Tetragonal SrMg2AlGe from first principles

This crystal was built from SrMg2Sn2 (I4/mmm) by making a 3 + 3 superlattice of Sn and Ge (001) planes (on the ordered crystal's own axes), then replacing Sn by Al.

r2SCAN: meta-GGA DFT (VASP), gave the structure
PBEsol: plane-wave DFT (VASP), relaxed for itself
PET-MAD-S 1.6: machine-learned potential, relaxed for itself

Computing times, on virtual CPUs of a shared Intel Xeon server
Method | k-points | One run
r2SCAN (VASP) | 7×7×7 | 4.3 min on 12 CPUs
PBEsol (VASP) | 7×7×7 | 3.4 min on 6 CPUs
PET-MAD-S 1.6 | n/a | under 1 s on 1 CPU
One run is the wall time to compute the 15-atom cell from scratch, at fixed geometry with those k-points, plus any analysis of its bands, orbitals and charges, which differs between methods.

The density of states is a broadened average over interpolated bands, and can be 20% or more from the value at the Fermi level itself. A review of the runs doubts the density of states, as the average over energy may be far from the value at the Fermi level itself, and can even change the other way.

data_SrMg2AlGe
_symmetry_space_group_name_H-M 'I4mm'
_symmetry_Int_Tables_number 107
_cell_length_a 4.539
_cell_length_b 4.539
_cell_length_c 35.367
_cell_angle_alpha 90
_cell_angle_beta 90
_cell_angle_gamma 90
loop_
_atom_site_label
_atom_site_fract_x
_atom_site_fract_y
_atom_site_fract_z
Mg1 0 0.5 0.0872
Mg2 0 0.5 0.4149
Mg3 0 0.5 0.249
Sr1 0 0 0.0007
Sr2 0 0 0.3305
Sr3 0 0 0.6677
Ge1 0 0 0.1327
Al1 0 0 0.4645
Ge2 0 0 0.7937
Al2 0 0 0.5381
Al3 0 0 0.8654
Ge3 0 0 0.2047

Formation energy (eV/atom): r2SCAN gives −0.365, PBEsol gives −0.322, PET-MAD-S 1.6 gives −0.358
Volume per atom (Å³): r2SCAN gives 24.29, PBEsol gives 23.91, PET-MAD-S 1.6 gives 24.35
Bulk modulus (GPa): PET-MAD-S 1.6 gives 43
Density of states within 0.4 eV of E_F (states/eV per atom): r2SCAN gives 0.28, PBEsol gives 0.34

It has no band gap in r2SCAN.

At 0 K, PET-MAD-S 1.6 finds no imaginary vibration in a supercell of 60 atoms.